Relaxed structures: Zn2PBr

One point defect at a time was put into Zn2PBr: Zn vacancy; Br vacancy; P-on-Br antisite. The perfect cell has 32 atoms. Its lattice was held, and the atoms relaxed.

Zn2PBr (I-42d), relaxed in r2SCAN:
{"group": "I-42d", "cell": {"a": 5.708, "c": 11.509}, "sites": [["Br", "4b", 0, 0, 0.5], ["P", "4a", 0, 0, 0], ["Zn", "8d", 0.181, 0.75, 0.125]]}

Zn2PBr (I-42d), relaxed in r2SCAN+rVV10:
{"group": "I-42d", "cell": {"a": 5.668, "c": 11.468}, "sites": [["Br", "4b", 0, 0, 0.5], ["P", "4a", 0, 0, 0], ["Zn", "8d", 0.1834, 0.75, 0.125]]}

A neutral Zn vacancy in Zn2PBr (I-42d), 32-atom cell, relaxed in r2SCAN:
{"group": "C2", "cell": {"a": 11.416, "b": 11.416, "c": 12.846, "beta": 116.38}, "sites": [["Br", "4c", 0.053, 0.9429, 0.8752], ["Br", "4c", 0.0729, 0.6626, 0.3722], ["Br", "4c", 0.0743, 0.4297, 0.8819], ["Br", "4c", 0.0803, 0.2092, 0.3693], ["P", "4c", 0.1038, 0.9563, 0.5732], ["P", "4c", 0.1889, 0.6721, 0.1291], ["P", "4c", 0.1961, 0.4336, 0.6286], ["P", "4c", 0.2076, 0.201, 0.1352], ["Zn", "2a", 0, 0.1487, 0], ["Zn", "2a", 0, 0.5792, 0], ["Zn", "2b", 0, 0.3624, 0.5], ["Zn", "4c", 0.1306, 0.0701, 0.738], ["Zn", "4c", 0.1618, 0.7943, 0.2568], ["Zn", "4c", 0.1651, 0.5443, 0.7636], ["Zn", "4c", 0.222, 0.803, 0.6944], ["Zn", "4c", 0.2283, 0.0328, 0.4847], ["Zn", "4c", 0.2318, 0.7805, 0.9985]]}

A neutral Zn vacancy in Zn2PBr (I-42d), 32-atom cell, relaxed in PBEsol:
{"group": "C2", "cell": {"a": 11.309, "b": 11.309, "c": 12.773, "beta": 116.28}, "sites": [["Br", "4c", 0.0533, 0.9446, 0.8778], ["Br", "4c", 0.0713, 0.4292, 0.8805], ["Br", "4c", 0.0722, 0.6638, 0.3716], ["Br", "4c", 0.0808, 0.2104, 0.3703], ["P", "4c", 0.1041, 0.9555, 0.5739], ["P", "4c", 0.1891, 0.6724, 0.1285], ["P", "4c", 0.1956, 0.4352, 0.6287], ["P", "4c", 0.2056, 0.2004, 0.1343], ["Zn", "2a", 0, 0.1337, 0], ["Zn", "2a", 0, 0.5772, 0], ["Zn", "2b", 0, 0.3597, 0.5], ["Zn", "4c", 0.1302, 0.0695, 0.7384], ["Zn", "4c", 0.1592, 0.5475, 0.7613], ["Zn", "4c", 0.1614, 0.7958, 0.2559], ["Zn", "4c", 0.227, 0.8011, 0.694], ["Zn", "4c", 0.2295, 0.0343, 0.4863], ["Zn", "4c", 0.2353, 0.7825, 0.9998]]}

A neutral Zn vacancy in Zn2PBr (I-42d), 32-atom cell, relaxed in r2SCAN+rVV10:
{"group": "C2", "cell": {"a": 11.337, "b": 11.337, "c": 12.792, "beta": 116.3}, "sites": [["Br", "4c", 0.0533, 0.9449, 0.8777], ["Br", "4c", 0.0705, 0.4286, 0.8795], ["Br", "4c", 0.0717, 0.6644, 0.3733], ["Br", "4c", 0.0809, 0.2111, 0.3696], ["P", "4c", 0.1039, 0.9556, 0.5738], ["P", "4c", 0.1885, 0.6719, 0.129], ["P", "4c", 0.1962, 0.4346, 0.6288], ["P", "4c", 0.2062, 0.2012, 0.1345], ["Zn", "2a", 0, 0.1396, 0], ["Zn", "2a", 0, 0.577, 0], ["Zn", "2b", 0, 0.3615, 0.5], ["Zn", "4c", 0.1305, 0.0695, 0.7385], ["Zn", "4c", 0.1611, 0.7947, 0.2569], ["Zn", "4c", 0.1627, 0.5459, 0.7631], ["Zn", "4c", 0.2264, 0.8015, 0.6938], ["Zn", "4c", 0.2292, 0.0336, 0.486], ["Zn", "4c", 0.2336, 0.7811, 0.9996]]}

A neutral Br vacancy in Zn2PBr (I-42d), 32-atom cell, spin-polarized, relaxed in r2SCAN:
{"group": "I-4", "cell": {"a": 8.072, "c": 23.017}, "sites": [["Br", "2b", 0, 0, 0.5], ["Br", "2c", 0, 0.5, 0.25], ["Br", "2d", 0, 0.5, 0.75], ["Br", "8g", 0.2485, 0.25, 0.625], ["P", "4e", 0, 0, 0.2505], ["P", "4f", 0, 0.5, 0.0014], ["P", "8g", 0.2482, 0.2488, 0.8752], ["Zn", "8g", 0.0335, 0.2831, 0.4367], ["Zn", "8g", 0.0338, 0.7853, 0.1876], ["Zn", "8g", 0.0343, 0.7835, 0.6872], ["Zn", "8g", 0.0352, 0.2859, 0.9385]]}

A neutral Br vacancy in Zn2PBr (I-42d), 32-atom cell, spin-polarized, relaxed in PBEsol:
{"group": "I-4", "cell": {"a": 7.997, "c": 22.906}, "sites": [["Br", "2b", 0, 0, 0.5], ["Br", "2c", 0, 0.5, 0.25], ["Br", "2d", 0, 0.5, 0.75], ["Br", "8g", 0.2485, 0.2501, 0.6249], ["P", "4e", 0, 0, 0.2505], ["P", "4f", 0, 0.5, 0.0015], ["P", "8g", 0.2483, 0.2485, 0.8752], ["Zn", "8g", 0.0313, 0.2807, 0.4367], ["Zn", "8g", 0.0315, 0.7831, 0.1876], ["Zn", "8g", 0.0326, 0.7814, 0.6872], ["Zn", "8g", 0.033, 0.2842, 0.9383]]}

A neutral Br vacancy in Zn2PBr (I-42d), 32-atom cell, spin-polarized, relaxed in r2SCAN+rVV10:
{"group": "I-4", "cell": {"a": 8.016, "c": 22.935}, "sites": [["Br", "2b", 0, 0, 0.5], ["Br", "2c", 0, 0.5, 0.25], ["Br", "2d", 0, 0.5, 0.75], ["Br", "8g", 0.2485, 0.25, 0.625], ["P", "4e", 0, 0, 0.2508], ["P", "4f", 0, 0.5, 0.0015], ["P", "8g", 0.2476, 0.248, 0.8754], ["Zn", "8g", 0.0318, 0.282, 0.4364], ["Zn", "8g", 0.0325, 0.7843, 0.1878], ["Zn", "8g", 0.0338, 0.7818, 0.687], ["Zn", "8g", 0.034, 0.2828, 0.9391]]}

A neutral P-on-Br antisite in Zn2PBr (I-42d), 32-atom cell, spin-polarized, relaxed in r2SCAN:
{"group": "I-4", "cell": {"a": 8.072, "c": 23.017}, "sites": [["Br", "2b", 0, 0, 0.5], ["Br", "2c", 0, 0.5, 0.25], ["Br", "2d", 0, 0.5, 0.75], ["Br", "8g", 0.2475, 0.7486, 0.3743], ["P", "2a", 0, 0, 0], ["P", "4e", 0, 0, 0.2508], ["P", "4f", 0, 0.5, 0.5017], ["P", "8g", 0.2466, 0.2519, 0.877], ["Zn", "8g", 0.0295, 0.2884, 0.4363], ["Zn", "8g", 0.031, 0.7831, 0.6858], ["Zn", "8g", 0.0382, 0.785, 0.1874], ["Zn", "8g", 0.0387, 0.2511, 0.9466]]}

A neutral P-on-Br antisite in Zn2PBr (I-42d), 32-atom cell, spin-polarized, relaxed in PBEsol:
{"group": "I-4", "cell": {"a": 7.997, "c": 22.906}, "sites": [["Br", "2b", 0, 0, 0.5], ["Br", "2c", 0, 0.5, 0.25], ["Br", "2d", 0, 0.5, 0.75], ["Br", "8g", 0.2484, 0.251, 0.1252], ["P", "2a", 0, 0, 0], ["P", "4e", 0, 0, 0.2504], ["P", "4f", 0, 0.5, 0.5026], ["P", "8g", 0.247, 0.2526, 0.8771], ["Zn", "8g", 0.0283, 0.2868, 0.437], ["Zn", "8g", 0.0292, 0.7817, 0.686], ["Zn", "8g", 0.0351, 0.2493, 0.9457], ["Zn", "8g", 0.0362, 0.7826, 0.187]]}

A neutral P-on-Br antisite in Zn2PBr (I-42d), 32-atom cell, spin-polarized, relaxed in r2SCAN+rVV10:
{"group": "I-4", "cell": {"a": 8.016, "c": 22.935}, "sites": [["Br", "2b", 0, 0, 0.5], ["Br", "2c", 0, 0.5, 0.25], ["Br", "2d", 0, 0.5, 0.75], ["Br", "8g", 0.2487, 0.7487, 0.3745], ["P", "2a", 0, 0, 0], ["P", "4e", 0, 0, 0.2507], ["P", "4f", 0, 0.5, 0.502], ["P", "8g", 0.2471, 0.2523, 0.877], ["Zn", "8g", 0.0285, 0.2874, 0.4366], ["Zn", "8g", 0.0298, 0.7821, 0.6859], ["Zn", "8g", 0.0372, 0.7837, 0.1872], ["Zn", "8g", 0.0372, 0.2505, 0.9461]]}
